Relaxed structures: ScCuTe2

A uniaxial stress strained ScCuTe2 along [11-20]. Positive strain is tensile. Indices refer to the conventional cell of the ordered crystal (P3m1). The atoms and the rest of the lattice relaxed, so that the only stress is the imposed one.

ScCuTe2 (P3m1), -2% uniaxial strain along [11-20], relaxed in PBE (VASP):
{"group": "Cm", "cell": {"a": 7.389, "b": 4.15, "c": 6.832, "beta": 90.46}, "sites": [["Cu", "2a", 0.1636, 0.5, 0.3948], ["Sc", "2a", 0.0006, 0, 0.0069], ["Te", "2a", 0.1682, 0.5, 0.7735], ["Te", "2a", 0.3342, 0, 0.2677]]}

ScCuTe2 (P3m1), -1% uniaxial strain along [11-20], relaxed in PBE (VASP):
{"group": "Cm", "cell": {"a": 7.362, "b": 4.193, "c": 6.813, "beta": 90.24}, "sites": [["Cu", "2a", 0.1652, 0.5, 0.3937], ["Sc", "2a", 0.0002, 0, 0.0071], ["Te", "2a", 0.1674, 0.5, 0.7739], ["Te", "2a", 0.3338, 0, 0.2681]]}

ScCuTe2 (P3m1), +1% uniaxial strain along [11-20], relaxed in PBE (VASP):
{"group": "Cm", "cell": {"a": 7.309, "b": 4.277, "c": 6.774, "beta": 90.23}, "sites": [["Cu", "2a", 0.332, 0, 0.3917], ["Sc", "2a", 0.0002, 0, 0.0074], ["Te", "2a", 0.1672, 0.5, 0.2689], ["Te", "2a", 0.334, 0, 0.7748]]}

ScCuTe2 (P3m1), +2% uniaxial strain along [11-20], relaxed in PBE (VASP):
{"group": "Cm", "cell": {"a": 7.282, "b": 4.32, "c": 6.756, "beta": 90.46}, "sites": [["Cu", "2a", 0.3305, 0, 0.3907], ["Sc", "2a", 0.0004, 0, 0.0075], ["Te", "2a", 0.1678, 0.5, 0.2694], ["Te", "2a", 0.3347, 0, 0.7752]]}

ScCuTe2 (P3m1), +2% uniaxial strain along [11-20], other dimensions held, relaxed in PBE (VASP):
{"group": "Cm", "cell": {"a": 7.335, "b": 4.32, "c": 6.793, "beta": 90.0}, "sites": [["Cu", "2a", 0.3305, 0, 0.3915], ["Sc", "2a", 0.0003, 0, 0.007], ["Te", "2a", 0.1671, 0.5, 0.2687], ["Te", "2a", 0.3354, 0, 0.7757]]}
